Relaxed structures: CuAlNCl

The amount of Zn in CuAlNCl was varied, by putting it in place of one Al atom in cells of 36 and 16 atoms. In each cell the atoms and the lattice relaxed.

Zn substituting for Al in CuAlNCl (P3m1), 11.1% Zn, spin-polarized, relaxed in PBE (VASP):
{"group": "R3m", "cell": {"a": 9.78, "c": 18.889}, "sites": [["Al", "3a", 0, 0, 0.2113], ["Al", "3a", 0, 0, 0.5412], ["Al", "18c", 0.0011, 0.3344, 0.2039], ["Cl", "3a", 0, 0, 0.0002], ["Cl", "3a", 0, 0, 0.3373], ["Cl", "3a", 0, 0, 0.6644], ["Cl", "18c", 0.0046, 0.3358, 0.6646], ["Cu", "9b", 0.1833, 0.0916, 0.0892], ["Cu", "9b", 0.1996, 0.3992, 0.4147], ["Cu", "9b", 0.2111, 0.4222, 0.0844], ["N", "9b", 0.2148, 0.4296, 0.5156], ["N", "9b", 0.2222, 0.1111, 0.1906], ["N", "9b", 0.2222, 0.4444, 0.1875], ["Zn", "3a", 0, 0, 0.8532]]}
